Magnetic moments of Mg4Pt4NiSn6 (R3m)

The starting structure is that of Mg4Pt5Sn6 (R3m), with the Pt on one of its sites replaced by Ni.

VASP relaxed the atoms and the lattice in PBE, with PBE PAW potentials (Mg, Ni_pv, Sn_d, Pt), a 520 eV cutoff, Gaussian smearing of 0.1 eV and 7×7×7 k-points along the computed cell's own vectors. The spins are collinear and spin–orbit coupling is left out, so no moment has an orbital part. An atom's moment is the part within a sphere round it, so the atoms' moments needn't add up to the cell's.

Computing times, on virtual CPUs of a shared server
Method | k-points | Work | Runs | Total CPU time
PBE (VASP) | 7×7×7 | 1 cell of 15 atoms, relaxed | 2 | 1.7 h
A total includes any relaxation, mostly from another method's geometry, and further runs for band edges, spin states, other properties or references, whose cells and meshes can differ.

The PBE formation energy is against the pure elements, each relaxed by the same method, and has no fitted corrections. In a test on known compounds, such values lay typically 0.05 eV per atom from measured enthalpies, and over 0.18 in one case of ten. It doesn't show whether the crystal is stable against other compounds.

Net spin moment of the 15-atom cell: PBE gives 0.00 μB
Formation energy: PBE gives −0.570 eV/atom
Volume: PBE gives 21.20 Å³ per atom

In PBE the state given has no atom with a moment of 0.1 μB or more, and no gap or one of under 0.1 eV. Its spins started with sizes of 1.5 μB on Ni. The crystal was relaxed from a start with parallel spins. No antiparallel start was tried, and one might keep its moments. The relaxation kept the symmetry of the atoms and their starting spins. Any distortions of under 0.02 Å were then averaged out.

The crystal is trigonal (R3m). Its 15-atom cell in extended XYZ format, in Å:
15
Lattice="-4.4726 0 0 2.2363 -3.8734 0 2.2363 1.2911 18.3564" pbc="T T T"
Mg 0 0 16.514
Mg 0 -2.582 12.812
Mg -2.236 -1.291 9.124
Mg 0 0 5.508
Ni 0 -2.582 4.589
Sn -2.236 -1.291 3.963
Sn 0 0 10.959
Sn 0 -2.582 7.219
Sn 0 -2.582 18.286
Sn 2.236 -1.291 14.631
Sn 0 -2.582 1.994
Pt 0 -2.582 15.558
Pt 2.236 -1.291 11.881
Pt 0 0 8.22
Pt -2.236 -1.291 1.003

Spin moments in μB, in the same order of atoms:
PBE: 0.00 0.00 0.00 0.00 0.00 0.00 0.00 0.00 0.00 0.00 0.00 0.00 0.00 0.00 0.00